Relaxed structures: K2TaNbO6

In K2TaNbO6, every Nb atom was replaced by V, Sb or Bi. Each began in the structure of K2TaNbO6, and the atoms and the lattice relaxed within its symmetry.

K2TaVO6 (P4/mmm), unstable to distortion according to a learned potential, relaxed in PBE:
{"group": "P4/mmm", "cell": {"a": 3.95, "c": 7.824}, "sites": [["K", "2h", 0.5, 0.5, 0.2621], ["O", "2e", 0, 0.5, 0.5], ["O", "2f", 0, 0.5, 0], ["O", "2g", 0, 0, 0.259], ["Ta", "1a", 0, 0, 0], ["V", "1b", 0, 0, 0.5]]}

K2TaBiO6 (P4/mmm), unstable to distortion according to a learned potential, relaxed in PBE:
{"group": "P4/mmm", "cell": {"a": 4.131, "c": 8.291}, "sites": [["Bi", "1b", 0, 0, 0.5], ["K", "2h", 0.5, 0.5, 0.2445], ["O", "2e", 0, 0.5, 0.5], ["O", "2f", 0, 0.5, 0], ["O", "2g", 0, 0, 0.2371], ["Ta", "1a", 0, 0, 0]]}

K2TaVO6 (P4/mmm), held on the lattice of K2TaNbO6, relaxed in PBE:
{"group": "P4/mmm", "cell": {"a": 4.025, "c": 8.051}, "sites": [["K", "2h", 0.5, 0.5, 0.2629], ["O", "2e", 0, 0.5, 0.5], ["O", "2f", 0, 0.5, 0], ["O", "2g", 0, 0, 0.2583], ["Ta", "1a", 0, 0, 0], ["V", "1b", 0, 0, 0.5]]}
